Relaxed structures: Ga2AlP2As

In Ga2AlP2As, every Ga atom was replaced by B or In. Each began in the structure of Ga2AlP2As, and the atoms and the lattice relaxed within its symmetry.

In2AlP2As (P3m1), held on the lattice of Ga2AlP2As, relaxed in PBE (VASP):
{"group": "P3m1", "cell": {"a": 3.948, "c": 9.676}, "sites": [["Al", "1b", "1/3", "2/3", 0.3438], ["As", "1b", "1/3", "2/3", 0.1013], ["In", "1a", 0, 0, 0.9978], ["In", "1c", "2/3", "1/3", 0.6575], ["P", "1a", 0, 0, 0.7467], ["P", "1c", "2/3", "1/3", 0.4028]]}
